Relaxed structures: CsAuCl3

In CsAuCl3, every Cl atom was replaced by Br or I. Each began in the structure of CsAuCl3, and the atoms and the lattice relaxed within its symmetry.

CsAuCl3 (I4/mmm), relaxed in r2SCAN (VASP):
{"group": "I4/mmm", "cell": {"a": 7.453, "c": 10.955}, "sites": [["Au", "2a", 0, 0, 0], ["Au", "2b", 0, 0, 0.5], ["Cl", "4e", 0, 0, 0.2896], ["Cl", "8h", 0.2218, 0.2218, 0], ["Cs", "4d", 0, 0.5, 0.25]]}

CsAuCl3 (I4/mmm), relaxed in PBE (ABINIT):
{"group": "I4/mmm", "cell": {"a": 7.652, "c": 11.314}, "sites": [["Au", "2a", 0, 0, 0], ["Au", "2b", 0, 0, 0.5], ["Cl", "4e", 0, 0, 0.2951], ["Cl", "8h", 0.218, 0.218, 0], ["Cs", "4d", 0, 0.5, 0.25]]}

CsAuBr3 (I4/mmm), held on the lattice of CsAuCl3, relaxed in r2SCAN (VASP):
{"group": "I4/mmm", "cell": {"a": 7.454, "c": 10.956}, "sites": [["Au", "2a", 0, 0, 0], ["Au", "2b", 0, 0, 0.5], ["Br", "4e", 0, 0, 0.2757], ["Br", "8h", 0.2352, 0.2352, 0], ["Cs", "4d", 0, 0.5, 0.25]]}

CsAuBr3 (I4/mmm), held on the lattice of CsAuCl3, relaxed in PBE (ABINIT):
{"group": "I4/mmm", "cell": {"a": 7.651, "c": 11.314}, "sites": [["Au", "2a", 0, 0, 0], ["Au", "2b", 0, 0, 0.5], ["Br", "4e", 0, 0, 0.2815], ["Br", "8h", 0.2319, 0.2319, 0], ["Cs", "4d", 0, 0.5, 0.25]]}
